Relaxed structures: RhCo2Ni

Biaxial strain was applied to RhCo2Ni in the (001) plane. Positive strain is tensile. Indices refer to the conventional cell of the ordered crystal (Pmm2). The atoms and the rest of the lattice relaxed, so that the only stress is the imposed one.

RhCo2Ni (Pmm2), spin-polarized, relaxed in PBEsol (VASP) (doubtful: the differences between the cells may be largely numerical noise or rounding):
{"group": "Pmm2", "cell": {"a": 2.551, "b": 4.062, "c": 4.385}, "sites": [["Co", "1c", 0.5, 0, 0.3442], ["Co", "1d", 0.5, 0.5, 0.6665], ["Ni", "1a", 0, 0, 0.8234], ["Rh", "1b", 0, 0.5, 0.1659]]}

RhCo2Ni (Pmm2), spin-polarized, relaxed in LDA (GPAW):
{"group": "Pmm2", "cell": {"a": 2.527, "b": 4.026, "c": 4.344}, "sites": [["Co", "1c", 0.5, 0, 0.3431], ["Co", "1d", 0.5, 0.5, 0.6673], ["Ni", "1a", 0, 0, 0.8231], ["Rh", "1b", 0, 0.5, 0.1665]]}

RhCo2Ni (Pmm2), -0.75% biaxial strain in the (001) plane, spin-polarized, relaxed in PBEsol (VASP) (doubtful: the differences between the cells may be largely numerical noise or rounding):
{"group": "Pmm2", "cell": {"a": 2.532, "b": 4.031, "c": 4.412}, "sites": [["Co", "1c", 0.5, 0, 0.3459], ["Co", "1d", 0.5, 0.5, 0.6655], ["Ni", "1a", 0, 0, 0.8237], ["Rh", "1b", 0, 0.5, 0.1649]]}

RhCo2Ni (Pmm2), +0.75% biaxial strain in the (001) plane, spin-polarized, relaxed in PBEsol (VASP) (doubtful: the differences between the cells may be largely numerical noise or rounding):
{"group": "Pmm2", "cell": {"a": 2.57, "b": 4.092, "c": 4.36}, "sites": [["Co", "1c", 0.5, 0, 0.3426], ["Co", "1d", 0.5, 0.5, 0.6674], ["Ni", "1a", 0, 0, 0.8231], ["Rh", "1b", 0, 0.5, 0.1669]]}

RhCo2Ni (Pmm2), +1.5% biaxial strain in the (001) plane, spin-polarized, relaxed in PBEsol (VASP):
{"group": "Pmm2", "cell": {"a": 2.589, "b": 4.122, "c": 4.335}, "sites": [["Co", "1c", 0.5, 0, 0.341], ["Co", "1d", 0.5, 0.5, 0.6683], ["Ni", "1a", 0, 0, 0.8228], ["Rh", "1b", 0, 0.5, 0.1679]]}

RhCo2Ni (Pmm2), +1.5% biaxial strain in the (001) plane, spin-polarized, relaxed in LDA (GPAW):
{"group": "Pmm2", "cell": {"a": 2.565, "b": 4.086, "c": 4.294}, "sites": [["Co", "1c", 0.5, 0, 0.3401], ["Co", "1d", 0.5, 0.5, 0.6691], ["Ni", "1a", 0, 0, 0.8224], ["Rh", "1b", 0, 0.5, 0.1684]]}

RhCo2Ni (Pmm2), +1.5% biaxial strain in the (001) plane, other dimensions held, spin-polarized, relaxed in PBEsol (VASP):
{"group": "Pmm2", "cell": {"a": 2.589, "b": 4.122, "c": 4.385}, "sites": [["Co", "1c", 0.5, 0, 0.3427], ["Co", "1d", 0.5, 0.5, 0.6672], ["Ni", "1a", 0, 0, 0.8231], ["Rh", "1b", 0, 0.5, 0.1669]]}
